Relaxed structures: CoNiSi4

One point defect at a time was put into CoNiSi4: Ni-on-Si antisite (10-fold site); Si-on-Ni antisite; O interstitial. The perfect cell has 24 atoms. Its lattice was held, and the atoms relaxed.

A neutral O interstitial in CoNiSi4 (R-3m), 24-atom cell, relaxed in PBEsol (VASP):
25
Lattice="-3.7713 6.5321 0 -3.7713 -6.5321 0 0 4.3547 6.1626" pbc="T T T"
Ni -3.849 -0.135 0
Ni -1.899 3.243 0
Ni -0.167 -0.038 0.116
Si -3.783 -4.326 0.784
Si -1.985 -1.281 0.795
Si -5.739 -1.129 0.826
Si -3.727 2.036 0.764
Si -5.459 3.08 2.162
Si -1.883 3.298 2.312
Si -3.556 6.785 2.289
Si -3.865 -0.145 2.361
Co -3.684 2.032 3.042
Co -3.607 -4.069 3.081
Co -2.158 -1.561 3.081
O -1.236 0.037 3.081
Co -2.055 5.446 3.121
Si -3.85 4.201 3.802
Si -5.63 1.107 3.85
Si -1.774 1.401 3.874
Si -4.032 -2.099 4
Si -3.765 2.086 5.337
Si -5.774 5.261 5.368
Si -2.03 5.411 5.398
Si -3.74 8.714 5.378
Ni -5.606 7.457 6.047
